Relaxed structures: Pt3TeSe5

The amount of Cl in Pt3TeSe5 was varied, by putting it in place of one Se atom (site 4 of 5) in cells of 36 and 9 atoms. In each cell the atoms and the lattice relaxed.

Cl substituting for Se (site 4 of 5) in Pt3TeSe5 (P3m1), 5% Cl, relaxed in r2SCAN+D3(BJ) (VASP):
{"group": "P3m1", "cell": {"a": 7.579, "c": 15.553}, "sites": [["Cl", "1a", 0, 0, 0.0786], ["Pt", "1c", "2/3", "1/3", 0.3266], ["Pt", "1c", "2/3", "1/3", 0.6765], ["Pt", "1c", "2/3", "1/3", 0.997], ["Pt", "3d", 0.1666, 0.3333, 0.6751], ["Pt", "3d", 0.1669, 0.3339, 0.3252], ["Pt", "3d", 0.1701, 0.3402, 0.9946], ["Se", "1a", 0, 0, 0.7568], ["Se", "1b", "1/3", "2/3", 0.2409], ["Se", "1b", "1/3", "2/3", 0.5938], ["Se", "1b", "1/3", "2/3", 0.916], ["Se", "3d", 0.0011, 0.5006, 0.0781], ["Se", "3d", 0.0026, 0.5013, 0.7575], ["Se", "3d", 0.3343, 0.1672, 0.9147], ["Se", "3d", 0.3348, 0.1674, 0.5943], ["Se", "3d", 0.3358, 0.1679, 0.2408], ["Te", "1a", 0, 0, 0.4176], ["Te", "3d", 0.0009, 0.5005, 0.4183]]}

Cl substituting for Se (site 4 of 5) in Pt3TeSe5 (P3m1), 5% Cl, relaxed in rev-vdW-DF2 (VASP):
{"group": "P3m1", "cell": {"a": 7.677, "c": 15.018}, "sites": [["Cl", "1a", 0, 0, 0.0822], ["Pt", "1c", "2/3", "1/3", 0.3277], ["Pt", "1c", "2/3", "1/3", 0.6742], ["Pt", "1c", "2/3", "1/3", 0.9974], ["Pt", "3d", 0.1666, 0.3333, 0.6731], ["Pt", "3d", 0.1669, 0.3339, 0.3261], ["Pt", "3d", 0.1694, 0.3388, 0.9956], ["Se", "1a", 0, 0, 0.7581], ["Se", "1b", "1/3", "2/3", 0.2388], ["Se", "1b", "1/3", "2/3", 0.5891], ["Se", "1b", "1/3", "2/3", 0.914], ["Se", "3d", 0.0007, 0.5003, 0.0816], ["Se", "3d", 0.0024, 0.5012, 0.7587], ["Se", "3d", 0.3337, 0.1668, 0.9126], ["Se", "3d", 0.3342, 0.1671, 0.5896], ["Se", "3d", 0.3364, 0.1682, 0.239], ["Te", "1a", 0, 0, 0.4218], ["Te", "3d", 0.0008, 0.5004, 0.4226]]}

Cl substituting for Se (site 4 of 5) in Pt3TeSe5 (P3m1), 20% Cl, relaxed in r2SCAN+D3(BJ) (VASP):
9
Lattice="1.8976 -3.2867 0 -3.7952 0 0 0 0 -15.4991" pbc="T T T"
Pt -1.898 -1.096 -15.242
Se 0 -2.191 -14.074
Se 0 0 -11.729
Pt -1.898 -1.096 -10.447
Se 0 -2.191 -9.194
Te 0 0 -6.598
Pt -1.898 -1.096 -5.178
Se 0 -2.191 -3.855
Cl 0 0 -1.178

Cl substituting for Se (site 4 of 5) in Pt3TeSe5 (P3m1), 20% Cl, relaxed in rev-vdW-DF2 (VASP):
9
Lattice="1.917 -3.3203 0 -3.834 0 0 0 0 -15.1961" pbc="T T T"
Pt -1.917 -1.107 -14.982
Se 0 -2.214 -13.789
Se 0 0 -11.522
Pt -1.917 -1.107 -10.229
Se 0 -2.214 -8.973
Te 0 0 -6.493
Pt -1.917 -1.107 -5.065
Se 0 -2.214 -3.744
Cl 0 0 -1.184
